Relaxed structures from a DFT study of Sn on As's site in InAs (F-43m)

They can include metastable forms, forms that only their symmetry keeps from distorting, and reference structures, such as a clean host or a free molecule. Many lattices were held, and may come from another functional.

A supercell with the defect (31 As, 32 In and 1 Sn atoms, charge -1), relaxed in r2SCAN:
64
Lattice="0 12.2627 0 -12.2627 0 0 0 0 12.2627" pbc="T T T"
In -6.14 -0.001 0
In -3.059 3.065 0.001
In -6.119 6.144 0.002
In -0.001 6.123 0.001
In -9.198 9.204 0.001
In -3.08 9.183 0.002
Sn -10.729 1.534 1.532
As -4.598 1.534 1.532
As -7.636 4.628 1.522
As -1.56 4.627 1.542
As -10.729 7.665 1.532
As -4.598 7.665 1.532
As -7.635 10.703 1.542
As -1.56 10.703 1.522
In -3.059 -0.001 3.067
In -6.14 3.065 3.067
In -0.036 3.1 3.102
In -9.198 6.123 3.067
In -3.08 6.144 3.066
In -6.119 9.183 3.065
In -0.001 9.204 3.067
In -9.162 12.227 3.102
As -7.636 1.524 4.626
As -1.56 1.543 4.625
As -10.739 4.627 4.625
As -4.598 4.6 4.599
As -7.663 7.665 4.599
As -1.533 7.666 4.599
As -10.719 10.703 4.625
As -4.597 10.73 4.599
In -6.119 0.001 6.145
In -0.001 -0.001 6.124
In -9.198 3.065 6.124
In -3.08 3.063 6.146
In -6.134 6.128 6.13
In 0 6.144 6.146
In -9.199 9.183 6.145
In -3.065 9.198 6.13
As -10.729 1.534 7.663
As -4.598 1.534 7.664
As -7.663 4.6 7.663
As -1.533 4.6 7.664
As -10.729 7.665 7.664
As -4.598 7.665 7.663
As -7.663 10.73 7.664
As -1.533 10.73 7.663
In -9.198 -0.001 9.206
In -3.079 0.001 9.185
In -6.119 3.064 9.185
In -0.001 3.065 9.206
In -9.199 6.144 9.185
In -3.065 6.129 9.2
In -6.134 9.198 9.2
In 0 9.183 9.185
As -7.636 1.544 10.701
As -1.56 1.524 10.702
As -10.719 4.627 10.701
As -4.597 4.6 10.728
As -7.662 7.666 10.728
As -1.533 7.665 10.728
As -10.739 10.703 10.701
As -4.598 10.73 10.728
In -9.162 3.101 12.228
In -0.036 12.226 12.228

A supercell with the defect (107 As, 108 In and 1 Sn atoms, charge -1), relaxed in r2SCAN:
216
Lattice="0 18.3941 0 -18.3941 0 0 0 0 18.3941" pbc="T T T"
In -12.275 -0.001 0
In -6.126 0 -0.001
In -9.203 3.065 0.001
In -3.053 3.065 0
In -0.001 6.118 0
In -12.239 6.155 0.007
In -15.329 9.191 0.001
In 0 12.268 0
In -15.328 15.341 0
In -3.089 15.305 0.006
Sn -16.865 1.529 1.537
As -10.736 1.532 1.534
As -4.594 1.533 1.533
As -13.764 4.63 1.521
As -7.665 4.597 1.533
As -1.57 4.634 1.546
As -16.862 7.658 1.534
As -10.711 7.683 1.539
As -4.619 7.684 1.526
As -13.797 10.729 1.533
As -7.664 10.73 1.533
As -1.532 10.73 1.533
As -16.861 13.8 1.533
As -10.71 13.775 1.526
As -4.617 13.777 1.539
As -13.76 16.824 1.545
As -1.565 16.83 1.519
As -7.664 16.862 1.533
In -9.202 0 3.066
In -3.051 0.001 3.065
In -12.275 3.066 3.067
In -6.126 3.066 3.066
In -0.038 3.111 3.104
In -15.328 6.119 3.066
In -9.195 6.131 3.069
In -3.092 6.158 3.06
In -12.263 9.199 3.069
In -6.138 9.205 3.068
In 0 9.192 3.066
In -15.328 12.268 3.066
In -9.19 12.256 3.068
In -3.064 12.262 3.068
In -12.236 15.302 3.06
In -6.132 15.33 3.068
In 0.001 15.343 3.065
In -15.283 18.356 3.103
As -13.76 1.52 4.635
As -7.664 1.533 4.598
As -1.565 1.547 4.63
As -16.874 4.634 4.635
As -10.729 4.598 4.598
As -4.601 4.603 4.604
As -13.796 7.665 4.598
As -7.664 7.667 4.602
As -1.538 7.667 4.603
As -16.861 10.73 4.598
As -10.728 10.73 4.602
As -4.6 10.731 4.601
As -13.791 13.793 4.604
As -7.664 13.794 4.601
As -1.531 13.797 4.597
As -16.847 16.83 4.63
As -10.727 16.856 4.604
As -4.597 16.863 4.597
In 0.001 0.001 6.116
In -15.328 3.066 6.118
In -9.195 3.069 6.131
In -12.264 6.13 6.13
In -6.133 6.133 6.132
In -15.325 9.2 6.131
In -9.197 9.197 6.133
In -3.067 9.2 6.132
In -12.261 12.262 6.132
In -6.13 12.264 6.133
In -0.003 12.262 6.13
In -9.194 15.327 6.132
In -3.063 15.331 6.129
In -6.132 18.391 6.13
In -12.236 0.005 6.157
In -3.089 3.06 6.155
In -18.389 6.158 6.157
In -15.335 15.305 6.155
As -16.862 1.533 7.659
As -10.71 1.539 7.685
As -4.617 1.527 7.683
As -13.797 4.597 7.665
As -7.664 4.602 7.667
As -1.538 4.603 7.667
As -16.855 7.684 7.684
As -10.731 7.664 7.664
As -4.6 7.666 7.665
As -13.792 10.73 7.667
As -7.664 10.73 7.665
As -1.535 10.731 7.666
As -16.867 13.777 7.683
As -10.728 13.794 7.666
As -4.597 13.797 7.663
As -13.791 16.856 7.667
As -7.663 16.859 7.666
As -1.531 16.863 7.663
In -15.328 0 9.191
In -9.19 -0.002 9.204
In -12.264 3.069 9.2
In -6.138 3.068 9.203
In 0 3.066 9.192
In -15.325 6.13 9.2
In -9.198 6.133 9.197
In -3.067 6.133 9.198
In -12.261 9.196 9.197
In -6.132 9.197 9.197
In -0.002 9.204 9.204
In -15.326 12.257 9.203
In -9.197 12.263 9.197
In -3.067 12.264 9.196
In -12.261 15.328 9.198
In -6.13 15.327 9.196
In -0.003 15.33 9.198
In -3.064 18.392 9.198
As -13.797 1.532 10.731
As -7.664 1.533 10.73
As -1.532 1.533 10.73
As -16.862 4.597 10.731
As -10.729 4.601 10.731
As -4.601 4.602 10.73
As -13.793 7.666 10.731
As -7.665 7.665 10.731
As -1.536 7.667 10.73
As -16.861 10.73 10.73
As -10.729 10.729 10.731
As -4.599 10.73 10.73
As -13.792 13.793 10.73
As -7.664 13.795 10.73
As -1.535 13.794 10.729
As -16.861 16.862 10.73
As -10.727 16.858 10.73
As -4.6 16.859 10.729
In -6.138 -0.002 12.255
In 0 0 12.267
In -15.329 3.065 12.269
In -9.191 3.068 12.256
In -3.065 3.069 12.26
In -12.263 6.131 12.262
In -6.131 6.133 12.264
In -0.003 6.131 12.261
In -15.327 9.203 12.256
In -9.198 9.196 12.264
In -3.067 9.197 12.263
In -12.261 12.263 12.264
In -6.132 12.263 12.263
In -0.002 12.256 12.255
In -15.325 15.329 12.26
In -9.197 15.327 12.263
In -3.067 15.327 12.26
In -12.263 18.391 12.26
As -16.862 1.532 13.802
As -10.712 1.526 13.777
As -4.619 1.54 13.776
As -13.792 4.602 13.795
As -7.665 4.601 13.794
As -1.532 4.598 13.795
As -16.868 7.683 13.777
As -10.73 7.664 13.796
As -4.598 7.664 13.796
As -13.793 10.729 13.794
As -7.665 10.729 13.795
As -1.536 10.73 13.793
As -16.854 13.775 13.776
As -10.73 13.796 13.796
As -4.6 13.794 13.794
As -13.796 16.862 13.795
As -7.664 16.858 13.793
As -1.538 16.856 13.793
In -15.328 -0.001 15.341
In -3.092 0.005 15.302
In -12.239 3.059 15.305
In -6.134 3.069 15.329
In -0.001 3.066 15.341
In -9.197 6.131 15.329
In -3.064 6.13 15.33
In -15.335 6.155 15.305
In -12.263 9.197 15.329
In -6.131 9.196 15.327
In -0.003 9.199 15.329
In -15.325 12.26 15.329
In -9.198 12.263 15.327
In -3.067 12.262 15.327
In -18.389 15.302 15.301
In -12.264 15.33 15.33
In -6.132 15.327 15.327
In -9.195 18.391 15.328
As -13.764 1.544 16.83
As -1.57 1.52 16.825
As -16.85 4.63 16.83
As -16.874 16.824 16.825
As -7.665 1.532 16.863
As -10.729 4.602 16.858
As -4.599 4.597 16.863
As -13.792 7.665 16.858
As -7.665 7.666 16.858
As -1.532 7.665 16.862
As -16.862 10.729 16.863
As -10.728 10.729 16.858
As -4.601 10.73 16.858
As -13.797 13.795 16.862
As -7.664 13.793 16.858
As -1.538 13.793 16.857
As -10.729 16.862 16.862
As -4.601 16.856 16.857
In -0.038 18.356 18.348
In -15.29 3.103 18.357
In -6.134 6.131 18.391
In -9.19 9.204 18.392
In -3.065 9.199 18.391
In -12.264 12.26 18.391
In -6.138 12.256 18.392
In -9.194 15.329 18.391

A supercell with the defect (31 As, 32 In and 1 Sn atoms, charge -1), relaxed in HSE06 with r2SCAN's correction to the forces for the k-mesh:
64
Lattice="0 12.2189 0 -12.2189 0 0 0 0 12.2189" pbc="T T T"
In -6.118 -0.001 0
In -3.048 3.054 0.001
In -6.096 6.123 0.001
In -0.001 6.101 0.001
In -3.068 9.15 0.002
In -9.165 9.171 0
Sn -10.691 1.527 1.527
As -4.582 1.528 1.527
As -7.608 4.612 1.517
As -1.555 4.61 1.536
As -10.691 7.638 1.527
As -4.581 7.637 1.527
As -7.608 10.664 1.536
As -1.555 10.664 1.518
In -3.048 0 3.055
In -6.119 3.055 3.056
In -0.037 3.09 3.092
In -9.165 6.101 3.055
In -3.069 6.121 3.054
In -6.097 9.15 3.054
In -0.001 9.172 3.056
In -9.129 12.182 3.091
As -7.609 1.518 4.609
As -1.555 1.537 4.609
As -10.701 4.61 4.609
As -4.582 4.583 4.583
As -7.635 7.636 4.583
As -1.528 7.638 4.583
As -10.681 10.664 4.609
As -4.581 10.691 4.582
In -6.097 0.001 6.123
In -0.001 -0.001 6.102
In -9.165 3.055 6.102
In -3.068 3.053 6.124
In -6.111 6.107 6.108
In 0.001 6.122 6.123
In -9.166 9.15 6.123
In -3.053 9.166 6.108
As -10.691 1.528 7.636
As -4.581 1.528 7.636
As -7.635 4.584 7.635
As -1.528 4.584 7.637
As -10.691 7.638 7.636
As -4.581 7.638 7.636
As -7.636 10.691 7.637
As -1.527 10.691 7.635
In -9.165 0 9.173
In -3.068 0 9.151
In -6.096 3.053 9.151
In -0.001 3.054 9.174
In -9.165 6.123 9.151
In -3.053 6.107 9.167
In -6.112 9.166 9.166
In 0.001 9.15 9.152
As -7.608 1.538 10.663
As -1.555 1.518 10.664
As -10.681 4.611 10.663
As -4.58 4.584 10.69
As -7.635 7.639 10.69
As -1.528 7.636 10.69
As -10.701 10.664 10.663
As -4.582 10.691 10.69
In -9.129 3.09 12.184
In -0.037 12.182 12.184

A supercell with the defect (31 As, 32 In and 1 Sn atoms, charge -1), relaxed in PBEsol with r2SCAN's correction to the forces for the k-mesh:
64
Lattice="0 12.2452 0 -12.2452 0 0 0 0 12.2452" pbc="T T T"
In -3.055 3.06 0.001
In -6.111 6.134 0.003
In -0.002 6.114 0
In -9.185 9.19 0
In -3.074 9.17 0.004
In -6.131 12.243 -0.001
Sn -10.715 1.53 1.531
As -4.593 1.531 1.531
As -7.628 4.618 1.521
As -1.557 4.619 1.54
As -10.715 7.653 1.53
As -4.592 7.653 1.53
As -7.626 10.688 1.54
As -1.555 10.691 1.52
In -3.053 0 3.061
In -6.132 3.061 3.064
In -0.035 3.099 3.096
In -9.185 6.114 3.063
In -3.075 6.135 3.061
In -6.11 9.17 3.061
In 0 9.193 3.061
In -9.146 12.21 3.096
As -7.627 1.521 4.619
As -1.554 1.542 4.615
As -10.724 4.619 4.619
As -4.591 4.593 4.592
As -7.653 7.654 4.592
As -1.53 7.655 4.591
As -10.703 10.691 4.615
As -4.59 10.715 4.591
In -6.109 0 6.136
In 0 0.001 6.113
In -9.185 3.061 6.117
In -3.074 3.058 6.136
In -6.125 6.121 6.121
In 0 6.135 6.137
In -9.188 9.171 6.135
In -3.059 9.186 6.121
As -10.715 1.531 7.654
As -4.592 1.531 7.653
As -7.652 4.594 7.652
As -1.532 4.593 7.653
As -10.714 7.653 7.653
As -4.591 7.654 7.652
As -7.653 10.714 7.653
As -1.529 10.716 7.651
In -3.075 0.001 9.171
In -6.111 3.059 9.172
In -0.002 3.062 9.193
In -9.186 6.135 9.172
In -3.061 6.121 9.187
In -6.125 9.185 9.186
In 0.001 9.17 9.171
In -9.184 12.244 9.192
As -7.628 1.541 10.689
As -1.557 1.521 10.689
As -10.704 4.618 10.689
As -4.592 4.593 10.714
As -7.651 7.654 10.714
As -1.531 7.654 10.713
As -10.724 10.688 10.688
As -4.591 10.714 10.713
In -9.15 3.095 12.211
In -0.035 12.21 12.209
